Monoclinic Sb2Se2BrCl from first principles

This crystal was derived from SbSeCl (P63mc) by replacing 50% of the Cl by Br in an ordered pattern.

How was it computed?
We optimised the atoms and lattice with plane-wave r2SCAN+D3(BJ) in our DFT code, keeping the symmetry. We then ran the hybrid HSE06+D3(BJ) (VASP) on the result. For comparison we relaxed it with rVV10 (our DFT code).

Computing times, on virtual CPUs of a shared AMD EPYC server
Method | k-points | One run
r2SCAN+D3(BJ) (our DFT code) | 6×6×6 | 2.2 min on 2 CPUs
rVV10 (our DFT code) | 6×6×6 | 1.8 min on 2 CPUs
r2SCAN+D3(BJ)-ATM (our DFT code) | 6×6×6 | 2.5 min on 2 CPUs
DSH (our DFT code) | 3×3×3 | 2 min on 2 CPUs
HSE06+D3(BJ) (VASP) | 3×3×3 | not given
One run is the wall time to compute the 12-atom cell from scratch, at fixed geometry with those k-points, plus any analysis of its bands, orbitals and charges, which differs between methods. One run of DSH (our DFT code) leaves out the run for its permittivity.

Spin-orbit coupling is left out of the properties listed below, though the crystal holds Sb. The formation energy's elemental references include the Br2 molecule.

Where are the atoms?
The crystal is monoclinic (Cm). Its primitive cell in fractional coordinates:
a, b, c = 4, 6.919, 13.239 Å; α, β, γ = 105.07°, 98.69°, 90°
Br 0.9261 0.9199 0.8522
Br 0.1754 0.1765 0.3508
Cl 0.4329 0.4387 0.8657
Cl 0.6835 0.6838 0.367
Se 0.8128 0.147 0.6255
Se 0.3126 0.6445 0.6251
Se 0.0633 0.7256 0.1266
Se 0.562 0.2322 0.124
Sb 0.0014 0.3363 0.0028
Sb 0.5026 0.8338 0.0051
Sb 0.2524 0.9187 0.5047
Sb 0.7516 0.4192 0.5032

What does the calculation predict?
Property | r2SCAN+D3(BJ) | HSE06+D3(BJ) | rVV10
Band gap (eV) | 1.11 | 1.40 | 0.76
Formation energy (eV/atom) | −0.572 | n/a | −0.591
Volume per atom (Å³) | 29.12 | n/a | 29.75
Bulk modulus (GPa) | n/a | n/a | 27

In r2SCAN+D3(BJ) the gap is nearly direct in this ordered cell; the conduction edge is mainly Sb p. BEEF-vdW in the program VASP disagrees on the volume per atom, giving 32.35 Å³.

What is known of its stability?
At 0 K, r2SCAN+D3(BJ) finds no imaginary vibration at the zone centre.